Relaxed structures: Sc2AlInN4

Hydrostatic pressure was applied to Sc2AlInN4. The atoms and the lattice relaxed at each pressure.

Sc2AlInN4 (Imma), relaxed in PBEsol (GPAW):
{"group": "Imma", "cell": {"a": 6.3, "b": 8.807, "c": 6.274}, "sites": [["Al", "4d", 0.25, 0.25, 0.75], ["In", "4a", 0, 0, 0], ["N", "4e", 0, 0.25, 0.4998], ["N", "4e", 0, 0.25, 0.9787], ["N", "8g", 0.25, 0.0086, 0.75], ["Sc", "4b", 0, 0, 0.5], ["Sc", "4c", 0.25, 0.25, 0.25]]}

Sc2AlInN4 (Imma), at 3 GPa, relaxed in PBEsol (GPAW):
{"group": "Imma", "cell": {"a": 6.27, "b": 8.77, "c": 6.244}, "sites": [["Al", "4d", 0.25, 0.25, 0.75], ["In", "4a", 0, 0, 0], ["N", "4e", 0, 0.25, 0.5006], ["N", "4e", 0, 0.25, 0.9789], ["N", "8g", 0.25, 0.0086, 0.75], ["Sc", "4b", 0, 0, 0.5], ["Sc", "4c", 0.25, 0.25, 0.25]]}

Sc2AlInN4 (Imma), at 6 GPa, relaxed in PBEsol (GPAW):
{"group": "Imma", "cell": {"a": 6.241, "b": 8.736, "c": 6.216}, "sites": [["Al", "4d", 0.25, 0.25, 0.75], ["In", "4a", 0, 0, 0], ["N", "4e", 0, 0.25, 0.5013], ["N", "4e", 0, 0.25, 0.9791], ["N", "8g", 0.25, 0.0086, 0.75], ["Sc", "4b", 0, 0, 0.5], ["Sc", "4c", 0.25, 0.25, 0.25]]}

Sc2AlInN4 (Imma), at 9 GPa, relaxed in PBEsol (GPAW):
{"group": "Imma", "cell": {"a": 6.215, "b": 8.704, "c": 6.189}, "sites": [["Al", "4d", 0.25, 0.25, 0.75], ["In", "4a", 0, 0, 0], ["N", "4e", 0, 0.25, 0.5019], ["N", "4e", 0, 0.25, 0.9793], ["N", "8g", 0.25, 0.0086, 0.75], ["Sc", "4b", 0, 0, 0.5], ["Sc", "4c", 0.25, 0.25, 0.25]]}
